Relaxed structures: V2CoNi2Si4

Films of V2CoNi2Si4 with (100) faces were cut to different thicknesses. Each has the bulk's composition, and bare surfaces. The in-plane lattice was held at the bulk's, and all atoms relaxed.

V2CoNi2Si4 (I4mm), relaxed in r2SCAN:
{"group": "I4mm", "cell": {"a": 3.787, "c": 16.584}, "sites": [["Co", "2a", 0, 0, 0.6706], ["Ni", "2a", 0, 0, 0.3335], ["Ni", "2a", 0, 0, 0.9923], ["Si", "4b", 0, 0.5, 0.2502], ["Si", "4b", 0, 0.5, 0.4157], ["V", "4b", 0, 0.5, 0.0859]]}

The (100) surface of V2CoNi2Si4 (I4mm), 3.8 Å film, relaxed in PBEsol:
18
Lattice="16.5497 0 0 0 3.7779 0 0 0 14.8873" pbc="T T F"
V 0.953 0 6.41
Co 2.266 1.889 6.395
Ni 8.688 1.889 6.357
Si 7.512 0 6.542
V 10.134 0 6.494
Si 3.512 0 6.56
Si 15.044 0 6.823
Si 12.565 0 6.862
Ni 13.799 1.889 7.33
Ni 5.525 0 7.557
Si 4.29 1.889 8.025
Si 6.769 1.889 8.064
Si 11.787 1.889 8.327
Si 15.787 1.889 8.345
V 1.859 1.889 8.393
Ni 0.413 0 8.53
Co 10.54 0 8.492
V 9.227 1.889 8.477

The (100) surface of V2CoNi2Si4 (I4mm), 3.8 Å film, relaxed in r2SCAN:
18
Lattice="16.5837 0 0 0 3.7867 0 0 0 14.8873" pbc="T T F"
V 0.951 0 6.392
Co 2.273 1.893 6.415
Ni 8.708 1.893 6.368
Si 3.525 0 6.487
Si 7.519 0 6.455
V 10.159 0 6.476
Si 12.589 0 6.94
Si 15.076 0 6.92
Ni 13.827 1.893 7.405
Ni 5.536 0 7.482
Si 4.297 1.893 7.947
Si 6.784 1.893 7.967
V 1.867 1.893 8.411
Si 11.817 1.893 8.4
Si 15.81 1.893 8.432
Ni 0.416 0 8.519
Co 10.565 0 8.473
V 9.243 1.893 8.495

The (100) surface of V2CoNi2Si4 (I4mm), 5.7 Å film, relaxed in PBEsol:
27
Lattice="16.5497 0 0 0 3.7779 0 0 0 16.7746" pbc="T T F"
V 1.348 0 6.238
V 9.79 0 6.296
Si 12.369 0 6.514
Si 15.216 0 6.523
Si 3.931 0 6.609
Si 7.074 0 6.588
Co 2.629 1.889 6.589
Ni 8.347 1.889 6.571
Ni 13.795 1.889 6.71
Ni 0.126 0 8.387
Ni 5.504 0 8.387
Co 10.857 0 8.387
V 1.45 1.889 8.387
Si 4.118 1.889 8.387
Si 6.878 1.889 8.387
V 9.639 1.889 8.387
Si 12.268 1.889 8.387
Si 15.311 1.889 8.387
Ni 13.795 1.889 10.064
Si 3.931 0 10.165
Si 7.074 0 10.187
Co 2.629 1.889 10.186
Ni 8.347 1.889 10.204
Si 12.369 0 10.261
Si 15.216 0 10.252
V 1.348 0 10.537
V 9.79 0 10.479

The (100) surface of V2CoNi2Si4 (I4mm), 5.7 Å film, relaxed in r2SCAN:
27
Lattice="16.5837 0 0 0 3.7867 0 0 0 16.7746" pbc="T T F"
V 1.325 0 6.232
V 9.81 0 6.269
Si 12.389 0 6.528
Si 15.239 0 6.532
Si 3.929 0 6.632
Si 7.107 0 6.594
Co 2.643 1.893 6.601
Ni 8.375 1.893 6.57
Ni 13.818 1.893 6.72
Ni 0.122 0 8.387
Ni 5.536 0 8.387
Co 10.869 0 8.387
V 1.461 1.893 8.387
Si 4.153 1.893 8.387
Si 6.894 1.893 8.387
V 9.655 1.893 8.387
Si 12.283 1.893 8.387
Si 15.347 1.893 8.387
Si 3.929 0 10.143
Ni 13.818 1.893 10.054
Si 7.107 0 10.181
Si 12.389 0 10.247
Si 15.239 0 10.243
Co 2.643 1.893 10.174
Ni 8.375 1.893 10.205
V 1.325 0 10.542
V 9.81 0 10.505

The (100) surface of V2CoNi2Si4 (I4mm), 7.5 Å film, spin-polarized, relaxed in PBEsol:
36
Lattice="16.5497 0 0 0 3.7779 0 0 0 18.6619" pbc="T T F"
V 9.633 0 6.277
V 1.442 0 6.387
Si 12.422 0 6.394
Si 15.314 0 6.434
Ni 7.999 1.889 6.492
Ni 13.86 1.889 6.522
Si 6.7 0 6.584
Si 4.131 0 6.697
Co 2.742 1.889 6.737
V 9.643 1.889 8.101
Si 12.336 1.889 8.209
Co 10.99 0 8.274
Si 15.303 1.889 8.255
Ni 0.106 0 8.419
V 1.487 1.889 8.45
Si 6.884 1.889 8.457
Si 4.153 1.889 8.555
Ni 5.525 0 8.652
Ni 13.8 1.889 10.01
Si 12.428 0 10.107
V 9.762 0 10.212
Si 15.159 0 10.205
Ni 8.381 1.889 10.243
Si 7.028 0 10.407
Co 2.715 1.889 10.388
Si 4.061 0 10.453
V 1.368 0 10.561
Co 11.017 0 11.924
Si 12.406 1.889 11.964
Ni 5.586 0 12.14
Si 14.975 1.889 12.078
Ni 16.274 0 12.17
Si 7.039 1.889 12.228
Si 4.148 1.889 12.268
V 9.717 1.889 12.274
V 1.358 1.889 12.384

The (100) surface of V2CoNi2Si4 (I4mm), 7.5 Å film, spin-polarized, relaxed in r2SCAN (doubtful):
36
Lattice="16.5837 0 0 0 3.7867 0 0 0 18.6619" pbc="T T F"
V 9.687 0 6.193
V 1.351 0 6.276
Si 12.447 0 6.482
Si 15.25 0 6.496
Ni 8.044 1.893 6.47
Si 6.726 0 6.557
Co 2.829 1.893 6.629
Ni 13.854 1.893 6.569
Si 4.212 0 6.655
V 9.671 1.893 8.151
V 1.502 1.893 8.322
Si 12.349 1.893 8.278
Si 15.325 1.893 8.288
Ni 0.08 0 8.441
Co 11.001 0 8.394
Si 6.901 1.893 8.426
Si 4.181 1.893 8.476
Ni 5.55 0 8.613
Ni 13.842 1.893 10.049
Si 12.472 0 10.186
Si 15.193 0 10.236
Ni 8.372 1.893 10.221
V 9.794 0 10.339
Co 2.709 1.893 10.268
Si 4.057 0 10.384
Si 7.033 0 10.374
V 1.38 0 10.511
Co 11.121 0 12.033
Si 12.504 1.893 12.007
Ni 5.562 0 12.093
Si 15.018 1.893 12.104
Ni 16.336 0 12.192
Si 4.155 1.893 12.18
Si 6.958 1.893 12.166
V 9.643 1.893 12.385
V 1.395 1.893 12.469
